Relaxed structures: TaNbO5

In TaNbO5, every Nb atom was replaced by V or Sb. Each began in the structure of TaNbO5, and the atoms and the lattice relaxed within its symmetry.

TaNbO5 (I4mm), unstable to distortion according to a learned potential, relaxed in PBEsol (Quantum ESPRESSO):
{"group": "I4mm", "cell": {"a": 5.239, "c": 9.595}, "sites": [["Nb", "2a", 0, 0, 0.1969], ["O", "2a", 0, 0, 0.9998], ["O", "8c", 0.2495, 0.2495, 0.2499], ["Ta", "2a", 0, 0, 0.8037]]}

TaSbO5 (I4mm), unstable to distortion according to a learned potential, relaxed in PBE (CP2K):
{"group": "I4mm", "cell": {"a": 5.352, "c": 9.292}, "sites": [["O", "2a", 0, 0, 0.9969], ["O", "8c", 0.2461, 0.2461, 0.7491], ["Sb", "2a", 0, 0, 0.2086], ["Ta", "2a", 0, 0, 0.798]]}

TaVO5 (I4mm), held on the lattice of TaNbO5, relaxed in PBEsol (Quantum ESPRESSO):
{"group": "I4mm", "cell": {"a": 5.239, "c": 9.594}, "sites": [["O", "2a", 0, 0, 0.0066], ["O", "8c", 0.2429, 0.2429, 0.2477], ["Ta", "2a", 0, 0, 0.8045], ["V", "2a", 0, 0, 0.198]]}
